Relaxed structures: YScInN3

The Sc and Y atoms of YScInN3 were arranged in different patterns on the sites that they share. All patterns used one cell of 12 atoms with 4 of these sites, and the atoms and the lattice relaxed.

YScInN3 (P-3m1), P-3m1 order with 0% unlike pairs, relaxed in PBEsol (Quantum ESPRESSO):
{"group": "P-3m1", "cell": {"a": 3.318, "c": 15.889}, "sites": [["In", "2c", 0, 0, 0.2597], ["N", "1a", 0, 0, 0], ["N", "1b", 0, 0, 0.5], ["N", "2d", "1/3", "2/3", 0.3444], ["N", "2d", "1/3", "2/3", 0.8243], ["Sc", "2d", "1/3", "2/3", 0.5797], ["Y", "2d", "1/3", "2/3", 0.0902]]}
